Relaxed structures: Ga2SbBi

The amount of Te in Ga2SbBi was varied, by putting it in place of one Bi atom in cells of 28 and 16 atoms. In each cell the atoms and the lattice relaxed.

Te substituting for Bi in Ga2SbBi (R3m), 14.3% Te, relaxed in PBE:
{"group": "R3", "cell": {"a": 11.847, "c": 22.051}, "sites": [["Bi", "9b", 0.0505, 0.2381, 0.6655], ["Bi", "9b", 0.1413, 0.713, 0.9998], ["Ga", "3a", 0, 0, 0.3776], ["Ga", "3a", 0, 0, 0.8715], ["Ga", "9b", 0.046, 0.2373, 0.5386], ["Ga", "9b", 0.0476, 0.2408, 0.0442], ["Ga", "9b", 0.1426, 0.714, 0.8732], ["Ga", "9b", 0.1458, 0.7172, 0.3783], ["Sb", "3a", 0, 0, 0.4996], ["Sb", "9b", 0.0469, 0.236, 0.1666], ["Sb", "9b", 0.1424, 0.7149, 0.5008], ["Te", "3a", 0, 0, 0.0003]]}

Te substituting for Bi in Ga2SbBi (R3m), 25% Te, relaxed in PBE:
{"group": "R3m", "cell": {"a": 8.965, "c": 22.113}, "sites": [["Bi", "9b", 0.0039, 0.5019, 0.9989], ["Ga", "3a", 0, 0, 0.3788], ["Ga", "3a", 0, 0, 0.8712], ["Ga", "9b", 0.006, 0.503, 0.3779], ["Ga", "9b", 0.1669, 0.3339, 0.2059], ["Sb", "3a", 0, 0, 0.5005], ["Sb", "9b", 0.1678, 0.3356, 0.8336], ["Te", "3a", 0, 0, 0.0005]]}
